CuNi4AlSe8 (F-43m)

CuNi4AlSe8 was derived from CuCo4AlSe8 (F-43m; itself made from NiCo2S4 by substitution) by replacing Co by Ni.

VASP relaxed the cell in PBE, with PBE PAW potentials (Al, Ni, Cu, Se), a 500 eV cutoff, Gaussian smearing of 0.1 eV. A copy was also relaxed with the machine-learned potential PET-OMat-S and PBEsol (Quantum ESPRESSO).

Computing times, on virtual CPUs of a shared server
Method | k-points | One run
PBE (VASP) | 6×6×6 | not given
PBEsol (Quantum ESPRESSO) | 6×6×6 | 5.9 min on 8 CPUs
MS2 (GPAW) | 6×6×6 | not given
PET-OMat-S | n/a | under 1 s on 1 CPU
One run is the wall time to compute the 14-atom cell from scratch, at fixed geometry with those k-points, plus any analysis of its bands, orbitals and charges, which differs between methods.

The density of states is a broadened average over interpolated bands, and can be 20% or more from the value at the Fermi level itself. The properties listed below are for a state with no moment on Ni.

Method | Formation energy (eV/atom) | Volume per atom (Å³) | Bulk modulus (GPa) | Density of states within 0.4 eV of E_F (states/eV per atom)
PBE | −0.327 | 19.19 | n/a | 0.63
PET-OMat-S | −0.326 | 19.08 | 80 | n/a
PBEsol | −0.341 | 18.23 | n/a | 0.60

It has no band gap in PBE, and the states at the Fermi level are mainly Ni d and Se p.

At 0 K, PET-OMat-S finds no imaginary vibration at the zone centre.

The crystal is cubic (F-43m). Its primitive cell in POSCAR format:
CuNi4AlSe8
1.0
0 0 -7.2431
0 6.2727 -3.6216
5.914 2.0909 -3.6216
Al Ni Cu Se
1 4 1 8
Direct
0.75 0.75 0.75
0.8827 0.3724 0.3724
0.3724 0.3724 0.3724
0.3724 0.8827 0.3724
0.3724 0.3724 0.8827
0 0 0
0.1621 0.6126 0.6126
0.1371 0.1371 0.1371
0.1371 0.5887 0.1371
0.1371 0.1371 0.5887
0.6126 0.1621 0.6126
0.6126 0.6126 0.1621
0.5887 0.1371 0.1371
0.6126 0.6126 0.6126